Trigonal Be2Hg4Se5Te from first principles

Be2Hg4Se5Te was modelled from Mg2Cd4Se5Te (P3m1; itself made from CdSe by substitution) by replacing Cd by Hg, then replacing Mg by Be.

Method
We optimised the atoms and lattice with plane-wave r2SCAN in our DFT code, keeping the symmetry. For comparison we relaxed it with PBEsol (our DFT code), the machine-learned potential PET-OMAD-S and SG4 (VASP).

Computing times, on virtual CPUs of a shared AMD EPYC server
Method | k-points | One run
r2SCAN (our DFT code) | 9×9×2 | 2.4 min on 1 CPU
PBEsol (our DFT code) | 9×9×2 | 1.7 min on 1 CPU
SG4 (VASP) | 9×9×2 | not given
MS2 (VASP) | 9×9×2 | not given
HSE06 (VASP) | 5×5×1 | not given
HSE12s (VASP) | 5×5×1 | not given
PET-OMAD-S | n/a | under 1 s on 1 CPU
One run is the wall time to compute the 12-atom cell from scratch, at fixed geometry with those k-points, plus any analysis of its bands, orbitals and charges, which differs between methods.

A machine-learned potential finds that this structure, once disturbed, distorts and gains at least 42 meV per atom. SG4 is a GGA for solids, built on the semiclassical atom's expansion to fourth order.

Structure
The crystal is trigonal (P3m1). Its primitive cell in extended XYZ format, in Å:
12
Lattice="4.1344 0 0 -2.0672 3.5805 0 0 0 21.1654" pbc="T T T"
Be 0 0 3.361
Be 2.067 1.193 14.184
Se 2.067 1.193 2.758
Se 0 0 13.559
Se 2.067 1.193 9.777
Se 0 0 20.136
Se 2.067 1.193 16.38
Hg 2.067 1.193 7.198
Hg 0 0 10.941
Hg 0 0 17.534
Hg 2.067 1.193 0.13
Te 0 0 5.779

Properties
Property | r2SCAN | PBEsol | PET-OMAD-S | SG4
Formation energy (eV/atom) | −0.301 | −0.232 | −0.243 | −0.199
Volume per atom (Å³) | 26.11 | 25.47 | 25.37 | 25.46
Bulk modulus (GPa) | n/a | 52 | 51 | n/a
Shear modulus (GPa) | n/a | 16 | 15 | n/a
Debye temperature from elasticity (K) | n/a | 167 | 165 | n/a
Highest TO phonon at Γ (cm⁻¹) | 525 | 515 | 518 | n/a

It has no band gap in r2SCAN.

Stability
At 0 K, r2SCAN finds no imaginary vibration at the zone centre, though PET-OMAD-S finds a vibration that is very soft or unstable.